Relaxed structures: ZrN

In ZrN, every Zr atom was replaced by Ti, V or Hf. Each began in the structure of ZrN, and the atoms and the lattice relaxed within its symmetry.

TiN (Fm-3m), held on the lattice of ZrN, relaxed in PBE (Quantum ESPRESSO):
{"group": "Fm-3m", "cell": {"a": 4.601}, "sites": [["N", "4a", 0, 0, 0], ["Ti", "4b", 0, 0, 0.5]]}

TiN (Fm-3m), held on the lattice of ZrN, relaxed in PBEsol (CP2K):
{"group": "Fm-3m", "cell": {"a": 4.576}, "sites": [["N", "4a", 0, 0, 0], ["Ti", "4b", 0, 0, 0.5]]}
